Relaxed structures: HfZrC2

Films of HfZrC2 with (110) faces were cut to different thicknesses. Each has the bulk's composition, and bare surfaces. Indices refer to the conventional cell of the ordered crystal (P4/mmm). On the cubic axes of the simpler crystal in which Zr and Hf aren't told apart, (110) is of the type {100}. The in-plane lattice was held at the bulk's, and all atoms relaxed.

The (110) surface of HfZrC2 (P4/mmm), 4.6 Å film, relaxed in PBEsol (VASP):
8
Lattice="4.6384 0 0 0 4.6382 0 0 0 15.3191" pbc="T T F"
Zr 2.319 0 6.544
C 2.319 2.319 6.55
C 0 0 6.556
Hf 0 2.319 6.59
Hf 0 0 8.729
C 2.319 0 8.769
C 0 2.319 8.763
Zr 2.319 2.319 8.775

The (110) surface of HfZrC2 (P4/mmm), 7.0 Å film, relaxed in PBEsol (VASP):
12
Lattice="4.6384 0 0 0 4.6382 0 0 0 17.6382" pbc="T T F"
C 0 0 6.534
C 2.319 2.319 6.513
Zr 2.319 0 6.569
Hf 0 2.319 6.605
Hf 0 0 8.819
C 2.319 0 8.819
C 0 2.319 8.819
Zr 2.319 2.319 8.819
Hf 0 2.319 11.033
C 0 0 11.104
Zr 2.319 0 11.069
C 2.319 2.319 11.125

The (110) surface of HfZrC2 (P4/mmm), 9.3 Å film, relaxed in PBEsol (VASP):
16
Lattice="4.6384 0 0 0 4.6382 0 0 0 19.9573" pbc="T T F"
C 0 0 6.525
C 2.319 2.319 6.488
Zr 2.319 0 6.559
Hf 0 2.319 6.612
Hf 0 0 8.832
C 2.319 0 8.81
C 0 2.319 8.817
Zr 2.319 2.319 8.839
C 0 0 11.141
Zr 2.319 0 11.118
Hf 0 2.319 11.125
C 2.319 2.319 11.148
Hf 0 0 13.345
C 0 2.319 13.432
Zr 2.319 2.319 13.398
C 2.319 0 13.469
